Computed properties of CaVCrB6 (Imm2)

CaVCrB6 was derived from CaCr2B6 (Immm) by replacing 50% of the Cr by V in an ordered pattern.

r2SCAN: meta-GGA DFT (our DFT code), gave the structure
HSE06: hybrid DFT (our DFT code), relaxed for itself
MACE-MPA-0: machine-learned potential, relaxed for itself

Computing times, on virtual CPUs of a shared AMD EPYC server
Method | k-points | One run
r2SCAN (our DFT code) | 12×12×12 | 2.6 min on 1 CPU
OFR2 (VASP) | 12×12×12 | not given
r2SCAN+rVV10 (our DFT code) | 12×12×12 | 94 s on 1 CPU
HSE06 (our DFT code) | 11×11×11 | 63 s on 12 CPUs
MACE-MPA-0 | n/a | under 1 s on 1 CPU
One run is the wall time to compute the 9-atom cell from scratch, at fixed geometry with those k-points, plus any analysis of its bands, orbitals and charges, which differs between methods.

The properties listed below are for a state with no moment on Cr. HSE06 tends to make a metal's bands too wide and its moments too large, so a GGA is often nearer to measurement. The density of states is a broadened average over interpolated bands, and can be 20% or more from the value at the Fermi level itself.

The crystal is orthorhombic (Imm2). Its primitive cell in POSCAR format:
CaVCrB6
1.0
3.053 0 0
-1.5265 3.3432 4.1385
1.5265 -3.3432 4.1385
B Ca V Cr
6 1 1 1
Direct
0.1355 0.6373 0.3664
0.8645 0.3664 0.6373
0.2372 0.5382 0.0638
0.7688 0.4673 0.9297
0.7628 0.0638 0.5382
0.2312 0.9297 0.4673
0 0.9979 0.9979
0.5 0.3424 0.3424
0.5 0.657 0.657

Property | r2SCAN | HSE06 | MACE-MPA-0
Formation energy (eV/atom) | −0.522 | −0.402 | −0.494
Volume per atom (Å³) | 9.39 | 9.26 | 9.49
Bulk modulus (GPa) | 214 | n/a | 215
Density of states within 0.4 eV of E_F (states/eV per atom) | 0.36 | 0.27 | n/a
Shear modulus (GPa) | 173 | n/a | 155
Debye temperature from elasticity (K) | 1011 | n/a | 964

It has no band gap in r2SCAN, and the states at the Fermi level are mainly Cr d, V d and B p. It has none in HSE06 either.

At 0 K, PBEsol in our DFT code finds no imaginary vibration at the zone centre. Its r2SCAN energy of mixing from CaCr2B6 and CaV2B6 in the Immm structure is +3 meV/atom.